Crystal record: InGaAl2N3Sb (Pm)

This crystal was derived from Ga2Al2N3As (Pm; itself made from AlN by substitution) by replacing 50% of the Ga by In in an ordered pattern, then replacing As by Sb.

How was it computed?
Structure relaxed by PBEsol in our DFT code. Relaxed separately: the hybrid HSE06 (our DFT code) and the machine-learned potential PET-MAD-S 1.6.

Computing times, on virtual CPUs of a shared AMD EPYC server
Method | k-points | One run
PBEsol (our DFT code) | 7×12×6 | 82 s on 1 CPU
r2SCAN (our DFT code) | 7×12×6 | 92 s on 1 CPU
OFR2 (VASP) | 7×12×6 | not given
HSE06 (our DFT code) | 6×10×5 | 86 s on 4 CPUs
PET-MAD-S 1.6 | n/a | under 1 s on 1 CPU
One run is the wall time to compute the 8-atom cell from scratch, at fixed geometry with those k-points, plus any analysis of its bands, orbitals and charges, which differs between methods.

An atom moved by 1.3 Å as the cell relaxed, so its bonds may not be those that it was built with. The cell's proportions changed by 47% as it relaxed. A machine-learned potential finds that this structure, once disturbed, distorts and gains at least 5 meV per atom. HSE06 tends to make a metal's bands too wide and its moments too large, so a GGA is often nearer to measurement. The density of states is a broadened average over interpolated bands, and can be 20% or more from the value at the Fermi level itself.

Where are the atoms?
The crystal is monoclinic (Pm). Its primitive cell in fractional coordinates:
a, b, c = 5.189, 3.16, 8.189 Å; α, β, γ = 90°, 89.02°, 90°
N 0.0292 0.5 0.1105
N 0.6909 0.5 0.8042
N 0.2117 0 0.8342
Al 0.0275 0.5 0.8711
Al 0.9981 0 0.227
In 0.4784 0.5 0.0465
Ga 0.5313 0 0.7184
Sb 0.5128 0 0.388

What is known of its stability?
At 0 K, PBEsol finds a vibration that is very soft or unstable.

What does the calculation predict?
Formation energy (eV/atom): PBEsol gives −0.387, HSE06 gives −0.360, PET-MAD-S 1.6 gives −0.484
Volume per atom (Å³): PBEsol gives 16.78, HSE06 gives 16.93, PET-MAD-S 1.6 gives 16.93
Density of states at E_F (states/eV per atom): PBEsol gives 0.20, HSE06 gives 0.13
Highest phonon at Γ (cm⁻¹): PBEsol gives 789, HSE06 gives 828, PET-MAD-S 1.6 gives 816

It has no band gap in PBEsol. It has none in HSE06 either.